Relaxed structures: Ga3NPSb

Films of Ga3NPSb with (010) faces were cut to different thicknesses. Each has the bulk's composition, and bare surfaces. Indices refer to the conventional cell of the ordered crystal (Cm). The in-plane lattice was held at the bulk's, and all atoms relaxed.

Ga3NPSb (Cm), relaxed in r2SCAN:
{"group": "Cm", "cell": {"a": 12.572, "b": 3.777, "c": 5.328, "beta": 114.81}, "sites": [["Ga", "2a", 0.1456, 0.5, 0.5757], ["Ga", "2a", 0.3665, 0, 0.3603], ["Ga", "2a", 0.4875, 0.5, 0.0533], ["N", "2a", 0.4959, 0, 0.2474], ["P", "2a", 0.3387, 0.5, 0.593], ["Sb", "2a", 0.1656, 0, 0.9203]]}

The (010) surface of Ga3NPSb (Cm), 3.7 Å film, relaxed in r2SCAN:
12
Lattice="11.4119 -0.0051 0 -0.022 5.3277 0 0 0 14.8661" pbc="T T F"
Sb 7.756 3.78 5.707
P 3.607 3.798 6.253
Ga 5.601 2.724 6.806
Ga 9.747 2.895 7.214
N 0.007 3.749 7.211
Ga 7.445 0.353 7.424
Ga 1.728 3.02 7.442
Ga 4.052 0.233 7.653
N 5.724 1.083 7.655
Ga 11.318 0.058 8.06
P 9.324 1.132 8.613
Sb 2.061 1.118 9.159

The (010) surface of Ga3NPSb (Cm), 3.7 Å film, relaxed in PBEsol:
12
Lattice="11.3805 0.0002 0 -0.0194 5.347 0 0 0 14.8661" pbc="T T F"
Sb 7.732 3.787 5.723
P 3.603 3.809 6.248
Ga 5.587 2.745 6.841
Ga 9.718 2.911 7.229
N 0.009 3.764 7.195
Ga 7.429 0.362 7.416
Ga 1.729 3.036 7.45
Ga 4.038 0.237 7.637
N 5.709 1.09 7.671
Ga 11.287 0.071 8.025
P 9.303 1.136 8.618
Sb 2.051 1.113 9.143

The (010) surface of Ga3NPSb (Cm), 5.6 Å film, relaxed in r2SCAN:
18
Lattice="11.4119 -0.0051 0 -0.022 5.3277 0 0 0 16.7321" pbc="T T F"
Sb 7.535 4.02 5.978
P 3.861 3.975 6.266
Ga 1.706 3.191 6.743
N 11.383 3.861 6.72
Ga 9.778 2.918 6.763
Ga 5.582 2.492 6.888
Ga 7.383 0.045 8.366
Sb 1.934 1.166 8.366
N 5.68 1.167 8.366
P 9.506 1.171 8.366
Ga 11.268 4.93 8.366
Ga 4.14 5.161 8.366
Ga 5.582 2.492 9.844
Ga 9.778 2.918 9.969
Ga 1.706 3.191 9.99
N 11.383 3.861 10.012
P 3.861 3.975 10.466
Sb 7.535 4.02 10.754

The (010) surface of Ga3NPSb (Cm), 5.6 Å film, relaxed in PBEsol:
18
Lattice="11.3805 0.0002 0 -0.0194 5.347 0 0 0 16.7321" pbc="T T F"
Sb 7.507 4.048 5.992
P 3.86 3.992 6.265
N 11.349 3.89 6.708
Ga 9.744 2.939 6.783
Ga 1.706 3.211 6.764
Ga 5.568 2.504 6.903
Ga 7.362 0.041 8.366
Sb 1.939 1.158 8.366
N 5.666 1.163 8.366
P 9.48 1.174 8.366
Ga 11.234 4.946 8.366
Ga 4.148 5.159 8.366
Ga 5.568 2.504 9.829
Ga 9.744 2.939 9.949
Ga 1.706 3.211 9.968
N 11.349 3.89 10.024
P 3.86 3.992 10.468
Sb 7.507 4.048 10.74

The (010) surface of Ga3NPSb (Cm), 7.5 Å film, relaxed in r2SCAN:
24
Lattice="11.4119 -0.0051 0 -0.022 5.3277 0 0 0 18.5982" pbc="T T F"
Sb 7.561 3.997 5.896
P 3.828 4.005 6.261
Ga 1.711 3.2 6.838
Ga 9.781 2.947 6.854
N 11.391 3.873 6.877
Ga 5.571 2.605 6.977
Ga 7.386 0.187 8.13
N 5.672 1.214 8.336
Ga 4.124 5.256 8.268
Sb 1.894 1.208 8.408
P 9.548 1.191 8.374
Ga 11.274 4.911 8.478
Ga 5.579 2.25 10.12
P 3.831 3.858 10.224
Sb 7.589 3.869 10.191
Ga 9.841 2.59 10.33
N 11.367 3.875 10.262
Ga 1.669 2.853 10.468
Ga 11.266 5.266 11.621
Ga 4.086 0.286 11.744
N 5.696 1.212 11.721
Ga 7.428 0.533 11.76
P 9.545 1.339 12.337
Sb 1.866 1.336 12.702

The (010) surface of Ga3NPSb (Cm), 7.5 Å film, relaxed in PBEsol:
24
Lattice="11.3805 0.0002 0 -0.0194 5.347 0 0 0 18.5982" pbc="T T F"
Sb 7.532 4.027 5.931
P 3.827 4.024 6.269
Ga 9.746 2.964 6.882
Ga 1.713 3.215 6.856
N 11.358 3.896 6.864
Ga 5.556 2.631 7.021
Ga 7.364 0.194 8.155
Ga 4.128 5.268 8.278
Sb 1.893 1.202 8.402
N 5.656 1.218 8.355
P 9.522 1.192 8.381
Ga 11.242 4.927 8.472
Ga 5.561 2.254 10.127
P 3.822 3.865 10.217
Sb 7.574 3.875 10.196
N 11.337 3.891 10.243
Ga 9.828 2.594 10.32
Ga 1.664 2.867 10.444
Ga 11.237 5.304 11.578
Ga 4.065 0.291 11.717
Ga 7.413 0.542 11.742
N 5.678 1.223 11.734
P 9.527 1.351 12.329
Sb 1.851 1.353 12.667
